Relaxed structures: MoVS4

Hydrostatic pressure was applied to MoVS4. The atoms and the lattice relaxed at each pressure.

MoVS4 (P-6m2), spin-polarized, relaxed in rev-vdW-DF2 (VASP):
{"group": "P-6m2", "cell": {"a": 3.164, "c": 12.072}, "sites": [["Mo", "1d", "1/3", "2/3", 0.5], ["S", "2h", "1/3", "2/3", 0.1227], ["S", "2i", "2/3", "1/3", 0.3701], ["V", "1e", "2/3", "1/3", 0]]}

MoVS4 (P-6m2), spin-polarized, relaxed in LDA (GPAW) (doubtful):
{"group": "P-6m2", "cell": {"a": 3.109, "c": 11.678}, "sites": [["Mo", "1d", "1/3", "2/3", 0.5], ["S", "2h", "1/3", "2/3", 0.1251], ["S", "2i", "2/3", "1/3", 0.367], ["V", "1e", "2/3", "1/3", 0]]}

MoVS4 (P-6m2), spin-polarized, relaxed in vdW-DF-cx (SIESTA):
{"group": "P-6m2", "cell": {"a": 3.159, "c": 11.971}, "sites": [["Mo", "1d", "1/3", "2/3", 0.5], ["S", "2h", "1/3", "2/3", 0.1249], ["S", "2i", "2/3", "1/3", 0.3683], ["V", "1e", "2/3", "1/3", 0]]}

MoVS4 (P-6m2), at 0.5 GPa, spin-polarized, relaxed in rev-vdW-DF2 (VASP):
{"group": "P-6m2", "cell": {"a": 3.159, "c": 11.976}, "sites": [["Mo", "1d", "1/3", "2/3", 0.5], ["S", "2h", "1/3", "2/3", 0.1237], ["S", "2i", "2/3", "1/3", 0.3691], ["V", "1e", "2/3", "1/3", 0]]}

MoVS4 (P-6m2), at 0.5 GPa, spin-polarized, relaxed in LDA (GPAW) (doubtful):
{"group": "P-6m2", "cell": {"a": 3.105, "c": 11.598}, "sites": [["Mo", "1d", "1/3", "2/3", 0.5], ["S", "2h", "1/3", "2/3", 0.1259], ["S", "2i", "2/3", "1/3", 0.366], ["V", "1e", "2/3", "1/3", 0]]}

MoVS4 (P-6m2), at 0.5 GPa, spin-polarized, relaxed in vdW-DF-cx (SIESTA):
{"group": "P-6m2", "cell": {"a": 3.154, "c": 11.873}, "sites": [["Mo", "1d", "1/3", "2/3", 0.5], ["S", "2h", "1/3", "2/3", 0.1259], ["S", "2i", "2/3", "1/3", 0.3672], ["V", "1e", "2/3", "1/3", 0]]}

MoVS4 (P-6m2), at 1 GPa, spin-polarized, relaxed in rev-vdW-DF2 (VASP):
{"group": "P-6m2", "cell": {"a": 3.154, "c": 11.896}, "sites": [["Mo", "1d", "1/3", "2/3", 0.5], ["S", "2h", "1/3", "2/3", 0.1245], ["S", "2i", "2/3", "1/3", 0.3681], ["V", "1e", "2/3", "1/3", 0]]}

MoVS4 (P-6m2), at 1 GPa, spin-polarized, relaxed in LDA (GPAW) (doubtful):
{"group": "P-6m2", "cell": {"a": 3.101, "c": 11.528}, "sites": [["Mo", "1d", "1/3", "2/3", 0.5], ["S", "2h", "1/3", "2/3", 0.1266], ["S", "2i", "2/3", "1/3", 0.3652], ["V", "1e", "2/3", "1/3", 0]]}

MoVS4 (P-6m2), at 1 GPa, spin-polarized, relaxed in vdW-DF-cx (SIESTA):
{"group": "P-6m2", "cell": {"a": 3.149, "c": 11.798}, "sites": [["Mo", "1d", "1/3", "2/3", 0.5], ["S", "2h", "1/3", "2/3", 0.1266], ["S", "2i", "2/3", "1/3", 0.3663], ["V", "1e", "2/3", "1/3", 0]]}

MoVS4 (P-6m2), at 1.5 GPa, spin-polarized, relaxed in rev-vdW-DF2 (VASP):
{"group": "P-6m2", "cell": {"a": 3.149, "c": 11.822}, "sites": [["Mo", "1d", "1/3", "2/3", 0.5], ["S", "2h", "1/3", "2/3", 0.1252], ["S", "2i", "2/3", "1/3", 0.3673], ["V", "1e", "2/3", "1/3", 0]]}

MoVS4 (P-6m2), at 1.5 GPa, spin-polarized, relaxed in LDA (GPAW) (doubtful):
{"group": "P-6m2", "cell": {"a": 3.097, "c": 11.467}, "sites": [["Mo", "1d", "1/3", "2/3", 0.5], ["S", "2h", "1/3", "2/3", 0.1272], ["S", "2i", "2/3", "1/3", 0.3644], ["V", "1e", "2/3", "1/3", 0]]}

MoVS4 (P-6m2), at 1.5 GPa, spin-polarized, relaxed in vdW-DF-cx (SIESTA):
{"group": "P-6m2", "cell": {"a": 3.144, "c": 11.728}, "sites": [["Mo", "1d", "1/3", "2/3", 0.5], ["S", "2h", "1/3", "2/3", 0.1273], ["S", "2i", "2/3", "1/3", 0.3655], ["V", "1e", "2/3", "1/3", 0]]}

MoVS4 (P-6m2), at 2 GPa, spin-polarized, relaxed in rev-vdW-DF2 (VASP):
{"group": "P-6m2", "cell": {"a": 3.144, "c": 11.76}, "sites": [["Mo", "1d", "1/3", "2/3", 0.5], ["S", "2h", "1/3", "2/3", 0.1258], ["S", "2i", "2/3", "1/3", 0.3665], ["V", "1e", "2/3", "1/3", 0]]}

MoVS4 (P-6m2), at 2 GPa, spin-polarized, relaxed in LDA (GPAW) (doubtful):
{"group": "P-6m2", "cell": {"a": 3.093, "c": 11.414}, "sites": [["Mo", "1d", "1/3", "2/3", 0.5], ["S", "2h", "1/3", "2/3", 0.1278], ["S", "2i", "2/3", "1/3", 0.3637], ["V", "1e", "2/3", "1/3", 0]]}

MoVS4 (P-6m2), at 2 GPa, spin-polarized, relaxed in vdW-DF-cx (SIESTA):
{"group": "P-6m2", "cell": {"a": 3.139, "c": 11.658}, "sites": [["Mo", "1d", "1/3", "2/3", 0.5], ["S", "2h", "1/3", "2/3", 0.128], ["S", "2i", "2/3", "1/3", 0.3646], ["V", "1e", "2/3", "1/3", 0]]}
